Relaxed structures: FeCoNi

In FeCoNi, every Co atom was replaced by Pd, Ir or Pt. Each began in the structure of FeCoNi, and the atoms and the lattice relaxed within its symmetry.

FeCoNi (Imm2), spin-polarized, relaxed in BLYP (SIESTA):
{"group": "Imm2", "cell": {"a": 2.508, "b": 3.624, "c": 7.671}, "sites": [["Co", "2a", 0, 0, 0.6654], ["Fe", "2a", 0, 0, 0.333], ["Ni", "2a", 0, 0, 0.0016]]}

FePdNi (Imm2), spin-polarized, relaxed in BLYP (SIESTA):
{"group": "Imm2", "cell": {"a": 2.762, "b": 3.454, "c": 8.505}, "sites": [["Fe", "2a", 0, 0, 0.3472], ["Ni", "2a", 0, 0, 0.9861], ["Pd", "2a", 0, 0, 0.6667]]}

FeIrNi (Imm2), not the ground state, relaxed in BLYP (SIESTA) (doubtful):
{"group": "Imm2", "cell": {"a": 2.675, "b": 3.601, "c": 7.751}, "sites": [["Fe", "2a", 0, 0, 0.3313], ["Ir", "2a", 0, 0, 0.6706], ["Ni", "2a", 0, 0, 0.9981]]}

FePtNi (Imm2), spin-polarized, relaxed in PBEsol (VASP):
{"group": "Imm2", "cell": {"a": 2.645, "b": 3.563, "c": 7.901}, "sites": [["Fe", "2a", 0, 0, 0.3386], ["Ni", "2a", 0, 0, 0.9947], ["Pt", "2a", 0, 0, 0.6667]]}

FePtNi (Imm2), spin-polarized, relaxed in BLYP (SIESTA):
{"group": "Imm2", "cell": {"a": 2.749, "b": 3.6, "c": 8.274}, "sites": [["Fe", "2a", 0, 0, 0.3417], ["Ni", "2a", 0, 0, 0.9916], ["Pt", "2a", 0, 0, 0.6667]]}

FePtNi (Imm2), held on the lattice of FeCoNi, spin-polarized, relaxed in PBEsol (VASP):
{"group": "Imm2", "cell": {"a": 2.442, "b": 3.514, "c": 7.451}, "sites": [["Fe", "2a", 0, 0, 0.3377], ["Ni", "2a", 0, 0, 0.9956], ["Pt", "2a", 0, 0, 0.6667]]}

FePtNi (Imm2), held on the lattice of FeCoNi, spin-polarized, relaxed in BLYP (SIESTA):
{"group": "Imm2", "cell": {"a": 2.508, "b": 3.621, "c": 7.673}, "sites": [["Fe", "2a", 0, 0, 0.3381], ["Ni", "2a", 0, 0, 0.9956], ["Pt", "2a", 0, 0, 0.6663]]}
